Relaxed structures: Mo2TaNbAs6

Hydrostatic pressure was applied to Mo2TaNbAs6. The atoms and the lattice relaxed at each pressure.

Mo2TaNbAs6 (Cm), relaxed in HSE06:
{"group": "Cm", "cell": {"a": 13.8, "b": 3.263, "c": 9.948, "beta": 126.63}, "sites": [["As", "2a", 0.0835, 0.5, 0.3079], ["As", "2a", 0.104, 0, 0.629], ["As", "2a", 0.1304, 0, 0.037], ["As", "2a", 0.3693, 0.5, 0.9632], ["As", "2a", 0.3965, 0.5, 0.3718], ["As", "2a", 0.4166, 0, 0.6909], ["Mo", "2a", 0.1509, 0.5, 0.8659], ["Mo", "2a", 0.349, 0, 0.1345], ["Nb", "2a", 0.2536, 0.5, 0.6372], ["Ta", "2a", 0.2462, 0, 0.3626]]}

Mo2TaNbAs6 (Cm), relaxed in HISS:
{"group": "Cm", "cell": {"a": 13.768, "b": 3.266, "c": 9.933, "beta": 126.95}, "sites": [["As", "2a", 0.0842, 0.5, 0.3102], ["As", "2a", 0.1035, 0, 0.6282], ["As", "2a", 0.13, 0, 0.0353], ["As", "2a", 0.3704, 0.5, 0.9645], ["As", "2a", 0.396, 0.5, 0.371], ["As", "2a", 0.4157, 0, 0.6911], ["Mo", "2a", 0.1522, 0.5, 0.8677], ["Mo", "2a", 0.3478, 0, 0.1318], ["Nb", "2a", 0.2464, 0, 0.362], ["Ta", "2a", 0.2538, 0.5, 0.6384]]}

Mo2TaNbAs6 (Cm), at 3 GPa, relaxed in r2SCAN:
{"group": "Cm", "cell": {"a": 13.7, "b": 3.278, "c": 9.911, "beta": 126.24}, "sites": [["As", "2a", 0.0846, 0.5, 0.3079], ["As", "2a", 0.1033, 0, 0.6299], ["As", "2a", 0.1295, 0, 0.0381], ["As", "2a", 0.3704, 0.5, 0.9625], ["As", "2a", 0.3968, 0.5, 0.3713], ["As", "2a", 0.4156, 0, 0.6899], ["Mo", "2a", 0.1502, 0.5, 0.8655], ["Mo", "2a", 0.3501, 0, 0.1354], ["Nb", "2a", 0.2522, 0.5, 0.6354], ["Ta", "2a", 0.2475, 0, 0.3641]]}

Mo2TaNbAs6 (Cm), at 3 GPa, relaxed in PBEsol:
{"group": "Cm", "cell": {"a": 13.489, "b": 3.219, "c": 9.771, "beta": 125.3}, "sites": [["As", "2a", 0.0803, 0.5, 0.3078], ["As", "2a", 0.1024, 0, 0.6288], ["As", "2a", 0.1256, 0, 0.0402], ["As", "2a", 0.3749, 0.5, 0.9597], ["As", "2a", 0.397, 0.5, 0.37], ["As", "2a", 0.4197, 0, 0.6939], ["Mo", "2a", 0.1515, 0.5, 0.8665], ["Mo", "2a", 0.3485, 0, 0.1329], ["Nb", "2a", 0.2478, 0, 0.3676], ["Ta", "2a", 0.2524, 0.5, 0.6327]]}

Mo2TaNbAs6 (Cm), at 3 GPa, relaxed in HSE06:
{"group": "Cm", "cell": {"a": 13.531, "b": 3.244, "c": 9.803, "beta": 125.71}, "sites": [["As", "2a", 0.0815, 0.5, 0.3092], ["As", "2a", 0.1025, 0, 0.6286], ["As", "2a", 0.1249, 0, 0.0369], ["As", "2a", 0.3756, 0.5, 0.963], ["As", "2a", 0.3968, 0.5, 0.3704], ["As", "2a", 0.4184, 0, 0.692], ["Mo", "2a", 0.1529, 0.5, 0.8695], ["Mo", "2a", 0.3471, 0, 0.13], ["Nb", "2a", 0.2473, 0, 0.3658], ["Ta", "2a", 0.253, 0.5, 0.6345]]}

Mo2TaNbAs6 (Cm), at 3 GPa, relaxed in HISS:
{"group": "Cm", "cell": {"a": 13.535, "b": 3.24, "c": 9.803, "beta": 126.08}, "sites": [["As", "2a", 0.0823, 0.5, 0.3099], ["As", "2a", 0.1024, 0, 0.6282], ["As", "2a", 0.1258, 0, 0.0359], ["As", "2a", 0.3747, 0.5, 0.964], ["As", "2a", 0.3969, 0.5, 0.3709], ["As", "2a", 0.4176, 0, 0.6914], ["Mo", "2a", 0.1532, 0.5, 0.8698], ["Mo", "2a", 0.3469, 0, 0.1295], ["Nb", "2a", 0.2469, 0, 0.3647], ["Ta", "2a", 0.2532, 0.5, 0.6356]]}

Mo2TaNbAs6 (Cm), at 6 GPa, relaxed in r2SCAN:
{"group": "Cm", "cell": {"a": 13.49, "b": 3.256, "c": 9.792, "beta": 125.59}, "sites": [["As", "2a", 0.0828, 0.5, 0.3074], ["As", "2a", 0.1026, 0, 0.6301], ["As", "2a", 0.1249, 0, 0.0381], ["As", "2a", 0.3748, 0.5, 0.9624], ["As", "2a", 0.3976, 0.5, 0.3711], ["As", "2a", 0.4173, 0, 0.6906], ["Mo", "2a", 0.1515, 0.5, 0.8682], ["Mo", "2a", 0.3486, 0, 0.1326], ["Nb", "2a", 0.2518, 0.5, 0.6336], ["Ta", "2a", 0.2479, 0, 0.366]]}

Mo2TaNbAs6 (Cm), at 6 GPa, relaxed in PBEsol:
{"group": "Cm", "cell": {"a": 13.346, "b": 3.199, "c": 9.681, "beta": 124.94}, "sites": [["As", "2a", 0.0793, 0.5, 0.3057], ["As", "2a", 0.1024, 0, 0.6301], ["As", "2a", 0.1222, 0, 0.0404], ["As", "2a", 0.3772, 0.5, 0.9596], ["As", "2a", 0.3983, 0.5, 0.3711], ["As", "2a", 0.4207, 0, 0.6928], ["Mo", "2a", 0.1522, 0.5, 0.8686], ["Mo", "2a", 0.3478, 0, 0.1321], ["Nb", "2a", 0.2518, 0.5, 0.6316], ["Ta", "2a", 0.248, 0, 0.3682]]}

Mo2TaNbAs6 (Cm), at 6 GPa, relaxed in HSE06:
{"group": "Cm", "cell": {"a": 13.375, "b": 3.222, "c": 9.707, "beta": 125.25}, "sites": [["As", "2a", 0.0804, 0.5, 0.3087], ["As", "2a", 0.1018, 0, 0.6287], ["As", "2a", 0.1221, 0, 0.0373], ["As", "2a", 0.3785, 0.5, 0.9628], ["As", "2a", 0.3974, 0.5, 0.3703], ["As", "2a", 0.4196, 0, 0.6925], ["Mo", "2a", 0.1535, 0.5, 0.8707], ["Mo", "2a", 0.3466, 0, 0.1288], ["Nb", "2a", 0.2477, 0, 0.367], ["Ta", "2a", 0.2525, 0.5, 0.6332]]}

Mo2TaNbAs6 (Cm), at 6 GPa, relaxed in HISS:
{"group": "Cm", "cell": {"a": 13.362, "b": 3.22, "c": 9.697, "beta": 125.49}, "sites": [["As", "2a", 0.081, 0.5, 0.3093], ["As", "2a", 0.1017, 0, 0.6283], ["As", "2a", 0.1227, 0, 0.0365], ["As", "2a", 0.3779, 0.5, 0.9635], ["As", "2a", 0.3976, 0.5, 0.3707], ["As", "2a", 0.4189, 0, 0.692], ["Mo", "2a", 0.1537, 0.5, 0.871], ["Mo", "2a", 0.3464, 0, 0.1284], ["Nb", "2a", 0.2476, 0, 0.3664], ["Ta", "2a", 0.2526, 0.5, 0.6338]]}

Mo2TaNbAs6 (Cm), at 12 GPa, relaxed in r2SCAN:
{"group": "Cm", "cell": {"a": 13.234, "b": 3.213, "c": 9.624, "beta": 124.87}, "sites": [["As", "2a", 0.0804, 0.5, 0.308], ["As", "2a", 0.1012, 0, 0.6289], ["As", "2a", 0.1204, 0, 0.0385], ["As", "2a", 0.38, 0.5, 0.9612], ["As", "2a", 0.3984, 0.5, 0.3699], ["As", "2a", 0.4194, 0, 0.6938], ["Mo", "2a", 0.1524, 0.5, 0.8697], ["Mo", "2a", 0.3475, 0, 0.1295], ["Nb", "2a", 0.2488, 0, 0.3683], ["Ta", "2a", 0.2514, 0.5, 0.6321]]}

Mo2TaNbAs6 (Cm), at 12 GPa, relaxed in PBEsol:
{"group": "Cm", "cell": {"a": 13.142, "b": 3.16, "c": 9.536, "beta": 124.45}, "sites": [["As", "2a", 0.0777, 0.5, 0.3062], ["As", "2a", 0.1007, 0, 0.6288], ["As", "2a", 0.1192, 0, 0.041], ["As", "2a", 0.3814, 0.5, 0.9591], ["As", "2a", 0.3986, 0.5, 0.3701], ["As", "2a", 0.4223, 0, 0.6951], ["Mo", "2a", 0.1531, 0.5, 0.8697], ["Mo", "2a", 0.347, 0, 0.1297], ["Nb", "2a", 0.2486, 0, 0.3694], ["Ta", "2a", 0.2516, 0.5, 0.6308]]}

Mo2TaNbAs6 (Cm), at 12 GPa, relaxed in HSE06:
{"group": "Cm", "cell": {"a": 13.165, "b": 3.181, "c": 9.563, "beta": 124.7}, "sites": [["As", "2a", 0.0788, 0.5, 0.3076], ["As", "2a", 0.1007, 0, 0.6286], ["As", "2a", 0.1187, 0, 0.0382], ["As", "2a", 0.382, 0.5, 0.9619], ["As", "2a", 0.3984, 0.5, 0.3704], ["As", "2a", 0.4213, 0, 0.6935], ["Mo", "2a", 0.1539, 0.5, 0.8717], ["Mo", "2a", 0.3462, 0, 0.1278], ["Nb", "2a", 0.2482, 0, 0.3683], ["Ta", "2a", 0.252, 0.5, 0.6318]]}

Mo2TaNbAs6 (Cm), at 12 GPa, relaxed in HISS:
{"group": "Cm", "cell": {"a": 13.137, "b": 3.18, "c": 9.549, "beta": 124.86}, "sites": [["As", "2a", 0.0794, 0.5, 0.3084], ["As", "2a", 0.1005, 0, 0.6283], ["As", "2a", 0.1188, 0, 0.0372], ["As", "2a", 0.3817, 0.5, 0.9628], ["As", "2a", 0.3987, 0.5, 0.3708], ["As", "2a", 0.4206, 0, 0.6929], ["Mo", "2a", 0.154, 0.5, 0.872], ["Mo", "2a", 0.3461, 0, 0.1275], ["Nb", "2a", 0.2482, 0, 0.3679], ["Ta", "2a", 0.252, 0.5, 0.6323]]}
